Relaxed structures: Nb4MnS8

In Nb4MnS8, every Mn atom was replaced by V or Co. Each began in the structure of Nb4MnS8, and the atoms and the lattice relaxed within its symmetry.

Nb4MnS8 (P63/mmc), spin-polarized, not the ground state, unstable to distortion according to a learned potential, relaxed in PBEsol:
{"group": "P6_3/mmc", "cell": {"a": 6.6, "c": 11.787}, "sites": [["Mn", "2a", 0, 0, 0], ["Nb", "2b", 0, 0, 0.25], ["Nb", "6h", 0.0125, 0.5062, 0.75], ["S", "4f", "1/3", "2/3", 0.6137], ["S", "12k", 0.1677, 0.3353, 0.1184]]}

Nb4VS8 (P63/mmc), spin-polarized, relaxed in PBEsol:
{"group": "P6_3/mmc", "cell": {"a": 6.583, "c": 11.99}, "sites": [["Nb", "2b", 0, 0, 0.25], ["Nb", "6h", 0.0097, 0.5048, 0.75], ["S", "4f", "1/3", "2/3", 0.6173], ["S", "12k", 0.1664, 0.3328, 0.1194], ["V", "2a", 0, 0, 0]]}

Nb4CoS8 (P63/mmc), relaxed in PBEsol:
{"group": "P6_3/mmc", "cell": {"a": 6.565, "c": 11.439}, "sites": [["Co", "2a", 0, 0, 0], ["Nb", "2b", 0, 0, 0.25], ["Nb", "6h", 0.0135, 0.5068, 0.75], ["S", "4f", "1/3", "2/3", 0.6086], ["S", "12k", 0.1656, 0.3312, 0.1141]]}
